Computed properties of Mn2SO3 (Pmc21)

This crystal was built from MnO2 (Pnma) by replacing 25% of the O by S in an ordered pattern.

How was it computed?
VASP relaxed the cell in PBEsol, with PBE PAW potentials (O, S, Mn_pv), a 520 eV cutoff, Gaussian smearing of 0.1 eV.

Computing times, on virtual CPUs of a shared server
Method | k-points | One run
PBEsol (VASP) | 4×11×7 | 2.5 min on 12 CPUs
One run is the wall time to compute the 12-atom cell from scratch, at fixed geometry with those k-points, plus any analysis of its bands, orbitals and charges, which differs between methods.

The formation energy's elemental references include antiferromagnetic fcc Mn and the S8 molecule. Bulk Mn2SO3 was computed with parallel spins. At its relaxed geometry under PBEsol, one antiparallel start ends within 15 meV per magnetic atom, so the true order is left open.

Where are the atoms?
Orthorhombic, Pmc21 (No. 26), with a = 2.923 Å, b = 5.464 Å, c = 9.076 Å
S 2b (1/2, 0.666, 0.226)
O 2a (0, 0.144, 0.252), 2b (1/2, 0.017, 0.989), 2a (0, 0.384, 0.022)
Mn 2b (1/2, 0.260, 0.137), 2a (0, 0.144, 0.873)

What is known of its stability?
Its PBEsol energy of mixing from MnO2 and MnS2 in the Pnma structure is +98 meV/atom.

What does the calculation predict?
Method | Band gap (eV) | Formation energy (eV/atom) | Spin moment per atom (μB) | Volume per atom (Å³)
PBEsol | 0.24 | −1.342 | 1.00 | 12.08

The PBEsol gap is so narrow that the bands may be crossed or inverted.